Relaxed structures from a DFT study of Ga2O3 (C2/m)

They can include metastable forms, forms that only their symmetry keeps from distorting, and reference structures, such as a clean host or a free molecule. Many lattices were held, and may come from another functional.

The perfect crystal (Ga2O3), relaxed in r2SCAN with the lattice free:
{"group": "C2/m", "cell": {"a": 12.276, "b": 3.047, "c": 5.822, "beta": 103.8}, "sites": [["Ga", "4i", 0.0907, 0, 0.295], ["Ga", "4i", 0.1588, 0.5, 0.8147], ["O", "4i", 0.0037, 0.5, 0.2439], ["O", "4i", 0.1647, 0, 0.6094], ["O", "4i", 0.1733, 0, 0.0629]]}

The perfect crystal (Ga2O3), relaxed in PBEsol with the lattice free:
{"group": "C2/m", "cell": {"a": 12.273, "b": 3.049, "c": 5.811, "beta": 103.73}, "sites": [["Ga", "4i", 0.0905, 0, 0.2952], ["Ga", "4i", 0.1587, 0.5, 0.8141], ["O", "4i", 0.0038, 0.5, 0.2441], ["O", "4i", 0.1653, 0, 0.6093], ["O", "4i", 0.1732, 0, 0.0627]]}
